Relaxed structures: Ta2Si

In Ta2Si, one Ta atom in 16 was replaced by Sc, Nb or Sn. All runs used one cell of 24 atoms, in which the atoms and the lattice relaxed.

Sc substituting for Ta in Ta2Si (I4/mcm), 1 in 16, relaxed in r2SCAN (VASP):
{"group": "Imm2", "cell": {"a": 8.776, "b": 10.127, "c": 8.729}, "sites": [["Sc", "2b", 0, 0.5, 0.6565], ["Si", "8e", 0.2489, 0.1257, 0.25], ["Si", "8e", 0.2499, 0.1252, 0.7506], ["Ta", "2a", 0, 0, 0.3377], ["Ta", "2a", 0, 0, 0.6643], ["Ta", "2b", 0, 0.5, 0.3328], ["Ta", "4c", 0.1608, 0, 0.9995], ["Ta", "4c", 0.1635, 0.5, 0.0002], ["Ta", "4d", 0, 0.25, 0.8379], ["Ta", "4d", 0, 0.2502, 0.1642], ["Ta", "8e", 0.1623, 0.2502, 0.5007]]}

Sc substituting for Ta in Ta2Si (I4/mcm), 1 in 16, relaxed in PBE (VASP):
{"group": "Imm2", "cell": {"a": 8.804, "b": 10.185, "c": 8.758}, "sites": [["Sc", "2b", 0, 0.5, 0.6567], ["Si", "8e", 0.2491, 0.1255, 0.2499], ["Si", "8e", 0.2498, 0.1253, 0.7507], ["Ta", "2a", 0, 0, 0.3381], ["Ta", "2a", 0, 0, 0.6639], ["Ta", "2b", 0, 0.5, 0.3328], ["Ta", "4c", 0.1604, 0, 0.9996], ["Ta", "4c", 0.1631, 0.5, 0.0003], ["Ta", "4d", 0, 0.2501, 0.8382], ["Ta", "4d", 0, 0.2501, 0.164], ["Ta", "8e", 0.162, 0.2501, 0.5006]]}

Nb substituting for Ta in Ta2Si (I4/mcm), 1 in 16, relaxed in r2SCAN (VASP):
{"group": "Imm2", "cell": {"a": 8.73, "b": 10.113, "c": 8.729}, "sites": [["Nb", "2b", 0, 0.5, 0.6646], ["Si", "8e", 0.2497, 0.375, 0.7496], ["Si", "8e", 0.2499, 0.375, 0.2501], ["Ta", "2a", 0, 0, 0.3361], ["Ta", "2a", 0, 0, 0.6636], ["Ta", "2b", 0, 0.5, 0.3372], ["Ta", "4c", 0.1633, 0, 0.9998], ["Ta", "4c", 0.1636, 0.5, 0.0003], ["Ta", "4d", 0, 0.2497, 0.8367], ["Ta", "4d", 0, 0.2502, 0.1637], ["Ta", "8e", 0.1637, 0.2495, 0.4996]]}

Nb substituting for Ta in Ta2Si (I4/mcm), 1 in 16, relaxed in PBE (VASP):
{"group": "Imm2", "cell": {"a": 8.758, "b": 10.174, "c": 8.758}, "sites": [["Nb", "2b", 0, 0.5, 0.6645], ["Si", "8e", 0.2496, 0.3751, 0.7496], ["Si", "8e", 0.2499, 0.375, 0.2501], ["Ta", "2a", 0, 0, 0.3363], ["Ta", "2a", 0, 0, 0.6632], ["Ta", "2b", 0, 0.5, 0.3379], ["Ta", "4c", 0.163, 0, 0.9998], ["Ta", "4c", 0.1633, 0.5, 0.0003], ["Ta", "4d", 0, 0.2496, 0.837], ["Ta", "4d", 0, 0.2502, 0.1635], ["Ta", "8e", 0.1634, 0.2494, 0.4996]]}

Sn substituting for Ta in Ta2Si (I4/mcm), 1 in 16, relaxed in r2SCAN (VASP):
{"group": "Imm2", "cell": {"a": 8.855, "b": 10.079, "c": 8.7}, "sites": [["Si", "8e", 0.2406, 0.1283, 0.2532], ["Si", "8e", 0.2493, 0.1247, 0.7514], ["Sn", "2b", 0, 0.5, 0.6436], ["Ta", "2a", 0, 0, 0.3402], ["Ta", "2a", 0, 0, 0.6675], ["Ta", "2b", 0, 0.5, 0.327], ["Ta", "4c", 0.1581, 0, 0.9984], ["Ta", "4c", 0.1651, 0.5, 0.9995], ["Ta", "4d", 0, 0.2531, 0.1621], ["Ta", "4d", 0, 0.2552, 0.8328], ["Ta", "8e", 0.1615, 0.253, 0.5044]]}

Sn substituting for Ta in Ta2Si (I4/mcm), 1 in 16, relaxed in PBE (VASP):
{"group": "Imm2", "cell": {"a": 8.894, "b": 10.138, "c": 8.734}, "sites": [["Si", "8e", 0.2405, 0.1282, 0.2532], ["Si", "8e", 0.2491, 0.1248, 0.7516], ["Sn", "2b", 0, 0.5, 0.6424], ["Ta", "2a", 0, 0, 0.3407], ["Ta", "2a", 0, 0, 0.6672], ["Ta", "2b", 0, 0.5, 0.3263], ["Ta", "4c", 0.1575, 0, 0.9985], ["Ta", "4c", 0.1649, 0.5, 0.9999], ["Ta", "4d", 0, 0.2532, 0.1618], ["Ta", "4d", 0, 0.2555, 0.833], ["Ta", "8e", 0.1614, 0.2526, 0.5044]]}
